Computed properties of Hf4TaC5 (I4/m)

The starting structure is that of HfC (Fm-3m), with 1/5 of the Hf replaced by Ta in one ordered arrangement.

Structure relaxed by r2SCAN in the program VASP. Relaxed separately: PBEsol (VASP), the machine-learned potential MACE-MPA-0 and revPBE (GPAW).

Computing times, on virtual CPUs of a shared server
Method | k-points | One run
r2SCAN (VASP) | 9×9×9 | not given
r2SCAN (GPAW) | 9×9×9 | 5.6 min on 8 CPUs
PBEsol (VASP) | 9×9×9 | not given
revPBE (GPAW) | 9×9×9 | 3.3 min on 4 CPUs
SCAN (GPAW) | 9×9×9 | 4.3 min on 8 CPUs
MACE-MPA-0 | n/a | under 1 s on 1 CPU
One run is the wall time to compute the 10-atom cell from scratch, at fixed geometry with those k-points, plus any analysis of its bands, orbitals and charges, which differs between methods.

The density of states is a broadened average over interpolated bands, and can be 20% or more from the value at the Fermi level itself. The formation energy's elemental references include diamond-cubic C.

Method | Formation energy (eV/atom) | Bulk modulus (GPa) | Density of states within 0.4 eV of E_F (states/eV per atom)
r2SCAN | −1.124 | n/a | 0.16
PBEsol | −0.993 | n/a | 0.19
MACE-MPA-0 | −0.977 | 307 | n/a
revPBE | −0.944 | n/a | 0.18

A sample of this composition has been made, with a cell that fits Fm-3m (Cedillos et al., 2015).

At 0 K, MACE-MPA-0 finds no imaginary vibration in a supercell of 80 atoms.

data_Hf4TaC5
_symmetry_space_group_name_H-M 'I4/m'
_symmetry_Int_Tables_number 87
_cell_length_a 7.265
_cell_length_b 7.265
_cell_length_c 4.594
_cell_angle_alpha 90
_cell_angle_beta 90
_cell_angle_gamma 90
loop_
_atom_site_label
_atom_site_fract_x
_atom_site_fract_y
_atom_site_fract_z
C1 0.4014 0.2048 0
C2 0 0 0
Hf1 0.0994 0.2998 0
Ta1 0 0 0.5